Relaxed structures: Mg6CrMnO8

One point defect at a time was put into Mg6CrMnO8: O vacancy (next to 4 Mg and 2 Mn); Mg vacancy (site 1 of 3); O interstitial. The perfect cell has 32 atoms. Its lattice was held, and the atoms relaxed.

Mg6CrMnO8 (P4/mmm), spin-polarized, relaxed in r2SCAN:
{"group": "P4/mmm", "cell": {"a": 4.283, "c": 8.461}, "sites": [["Cr", "1d", 0.5, 0.5, 0.5], ["Mg", "1a", 0, 0, 0], ["Mg", "1b", 0, 0, 0.5], ["Mg", "4i", 0, 0.5, 0.2518], ["Mn", "1c", 0.5, 0.5, 0], ["O", "2e", 0, 0.5, 0.5], ["O", "2f", 0, 0.5, 0], ["O", "2g", 0, 0, 0.2499], ["O", "2h", 0.5, 0.5, 0.2538]]}

Mg6CrMnO8 (P4/mmm), spin-polarized, relaxed in PBEsol:
{"group": "P4/mmm", "cell": {"a": 4.266, "c": 8.469}, "sites": [["Cr", "1d", 0.5, 0.5, 0.5], ["Mg", "1a", 0, 0, 0], ["Mg", "1b", 0, 0, 0.5], ["Mg", "4i", 0, 0.5, 0.2505], ["Mn", "1c", 0.5, 0.5, 0], ["O", "2e", 0, 0.5, 0.5], ["O", "2f", 0, 0.5, 0], ["O", "2g", 0, 0, 0.2501], ["O", "2h", 0.5, 0.5, 0.2581]]}

A neutral O vacancy (next to 4 Mg and 2 Mn) in Mg6CrMnO8 (P4/mmm), 32-atom cell, spin-polarized, relaxed in r2SCAN:
{"group": "Fmmm", "cell": {"a": 8.565, "b": 8.565, "c": 16.921}, "sites": [["Cr", "8c", 0, 0.25, 0.25], ["Mg", "8d", 0.25, 0, 0.25], ["Mg", "8g", 0.2388, 0, 0.5], ["Mg", "8i", 0, 0, 0.1278], ["Mg", "8i", 0, 0, 0.3759], ["Mg", "16j", 0.25, 0.25, 0.1252], ["Mn", "8h", 0, 0.2225, 0], ["O", "4b", 0, 0, 0.5], ["O", "8e", 0.25, 0.25, 0], ["O", "8f", 0.25, 0.25, 0.25], ["O", "8i", 0, 0, 0.2502], ["O", "16m", 0, 0.2493, 0.1285], ["O", "16n", 0.2476, 0, 0.3737]]}

A neutral O vacancy (next to 4 Mg and 2 Mn) in Mg6CrMnO8 (P4/mmm), 32-atom cell, spin-polarized, relaxed in PBEsol:
{"group": "Fmmm", "cell": {"a": 8.531, "b": 8.531, "c": 16.938}, "sites": [["Cr", "8c", 0, 0.25, 0.25], ["Mg", "8d", 0.25, 0, 0.25], ["Mg", "8g", 0.2396, 0, 0.5], ["Mg", "8i", 0, 0, 0.1263], ["Mg", "8i", 0, 0, 0.3768], ["Mg", "16j", 0.25, 0.25, 0.1247], ["Mn", "8h", 0, 0.2194, 0], ["O", "4b", 0, 0, 0.5], ["O", "8e", 0.25, 0.25, 0], ["O", "8f", 0.25, 0.25, 0.25], ["O", "8i", 0, 0, 0.2496], ["O", "16m", 0, 0.2497, 0.3696], ["O", "16n", 0.247, 0, 0.3734]]}

A neutral Mg vacancy (site 1 of 3) in Mg6CrMnO8 (P4/mmm), 32-atom cell, spin-polarized, relaxed in r2SCAN:
{"group": "I4/mmm", "cell": {"a": 6.057, "c": 16.921}, "sites": [["Cr", "4d", 0, 0.5, 0.25], ["Mg", "2b", 0, 0, 0.5], ["Mg", "4e", 0, 0, 0.2529], ["Mg", "16m", 0.2427, 0.2427, 0.1213], ["Mn", "4c", 0, 0.5, 0], ["O", "4e", 0, 0, 0.1346], ["O", "4e", 0, 0, 0.373], ["O", "8f", 0.25, 0.25, 0.25], ["O", "8g", 0, 0.5, 0.131], ["O", "8h", 0.2372, 0.2372, 0.5]]}

A neutral Mg vacancy (site 1 of 3) in Mg6CrMnO8 (P4/mmm), 32-atom cell, spin-polarized, relaxed in PBEsol:
{"group": "I4/mmm", "cell": {"a": 6.032, "c": 16.938}, "sites": [["Cr", "4d", 0, 0.5, 0.25], ["Mg", "2b", 0, 0, 0.5], ["Mg", "4e", 0, 0, 0.2529], ["Mg", "16m", 0.2428, 0.2428, 0.1218], ["Mn", "4c", 0, 0.5, 0], ["O", "4e", 0, 0, 0.1344], ["O", "4e", 0, 0, 0.3733], ["O", "8f", 0.25, 0.25, 0.25], ["O", "8g", 0, 0.5, 0.1301], ["O", "8h", 0.2384, 0.2384, 0.5]]}

A neutral O interstitial in Mg6CrMnO8 (P4/mmm), 32-atom cell, spin-polarized, relaxed in r2SCAN:
33
Lattice="-4.2827 4.2827 0 -4.2827 -4.2827 0 4.2827 0 8.4606" pbc="T T T"
O -4.339 -2.148 0
O -6.431 -0.056 0
O -0.856 -0.856 1.018
O -4.294 -0.011 2.145
Mg -4.256 -2.131 2.157
Mg -6.413 0.027 2.157
Mg -2.148 -0.017 2.168
Mg -4.3 2.135 2.168
O -2.168 2.114 2.208
O -2.214 -2.214 2.346
O 0.238 0.238 2.458
O -2.179 -0.01 4.242
O -4.292 2.104 4.242
Cr -2.148 2.134 4.239
Cr -2.169 -2.169 4.257
O -4.308 -2.077 4.301
O -6.36 -0.025 4.301
Mg -4.285 -0.002 4.257
Mg -0.017 -0.017 4.287
O -0.087 -0.087 6.23
O -2.15 -2.15 6.253
Mg -0.017 -2.142 6.34
Mg -2.142 -0.017 6.34
Mg 2.1 -0.001 6.287
O -2.165 2.118 6.272
Mg -0.001 2.1 6.287
O -4.271 0.012 6.366
O 1.797 0.002 8.184
O 0.002 1.797 8.184
Mg -0.12 -0.12 8.416
Mg -4.079 0.204 8.39
Mn 2.041 2.041 8.444
Mn -1.854 2.429 8.415

A neutral O interstitial in Mg6CrMnO8 (P4/mmm), 32-atom cell, spin-polarized, relaxed in PBEsol:
33
Lattice="-4.2655 4.2655 0 -4.2655 -4.2655 0 4.2655 0 8.4688" pbc="T T T"
O -4.33 -2.139 0.002
O -6.404 -0.064 0.002
O -0.91 -0.91 1.022
O -4.27 -0.005 2.138
Mg -4.245 -2.124 2.16
Mg -6.389 0.02 2.16
Mg -2.135 -0.014 2.186
Mg -4.279 2.131 2.186
O -2.155 2.11 2.21
O -2.22 -2.22 2.392
O 0.213 0.213 2.439
Cr -2.139 2.126 4.244
Cr -2.159 -2.159 4.272
Mg -4.264 0.001 4.258
O -2.168 0 4.255
Mg -0.012 -0.012 4.288
O -4.265 2.097 4.255
O -0.033 2.194 4.298
O -2.072 4.232 4.298
O -0.076 -0.076 6.244
O -2.13 -2.13 6.266
Mg -0.015 -2.134 6.348
Mg -2.134 -0.015 6.348
Mg 2.102 0.006 6.279
O -2.152 2.114 6.29
Mg 0.006 2.102 6.279
O -4.253 0.012 6.369
O 1.826 0.048 8.179
O 0.048 1.826 8.179
Mg -0.104 -0.104 8.428
Mg -4.097 0.169 8.416
Mn 2.032 2.032 8.43
Mn -1.87 2.395 8.384
